Tetragonal SrZrSb from first principles

This crystal was modelled from SrScSb (I4/mmm) by replacing Sc by Zr.

The geometry is from r2SCAN (VASP, 450 eV cutoff) under symmetry constraints. Single-point runs followed with v2-sregTM (VASP). Values from PBEsol (GPAW) and the machine-learned potential SevenNet-l3i5 follow a separate relaxation.

Computing times, on virtual CPUs of a shared Intel Xeon server
Method | k-points | One run
r2SCAN (VASP) | 9×9×9 | not given
r2SCAN (GPAW) | 9×9×9 | 17 min on 8 CPUs
PBEsol (GPAW) | 9×9×9 | 5.9 min on 8 CPUs
v2-sregTM (VASP) | 9×9×9 | not given
SevenNet-l3i5 | n/a | under 1 s on 1 CPU
One run is the wall time to compute the 6-atom cell from scratch, at fixed geometry with those k-points, plus any analysis of its bands, orbitals and charges, which differs between methods.

v2-sregTM is a simplified and regularised form of Tao and Mo's meta-GGA. The density of states is a broadened average over interpolated bands, and can be 20% or more from the value at the Fermi level itself.

Formation energy (eV/atom): r2SCAN gives −0.824, PBEsol gives −0.733, SevenNet-l3i5 gives −0.660
Volume per atom (Å³): r2SCAN gives 29.78, PBEsol gives 28.39, SevenNet-l3i5 gives 29.61
Bulk modulus (GPa): SevenNet-l3i5 gives 42
Density of states at E_F (states/eV per atom): r2SCAN gives 0.88, PBEsol gives 0.92, v2-sregTM gives 0.96

It has no band gap in r2SCAN, and the states at the Fermi level are mainly Zr d.

At 0 K, SevenNet-l3i5 finds no imaginary vibration in a supercell of 24 atoms.

The crystal is tetragonal (I4/mmm). Its primitive cell in POSCAR format:
SrZrSb
1.0
0 -4.4898 0
-4.4898 0 0
2.2449 -2.2449 -8.863
Zr Sr Sb
2 2 2
Direct
0.5 0 0
0 0.5 0
0.1726 0.8274 0.6548
0.8274 0.1726 0.3452
0.3807 0.6193 0.2385
0.6193 0.3807 0.7615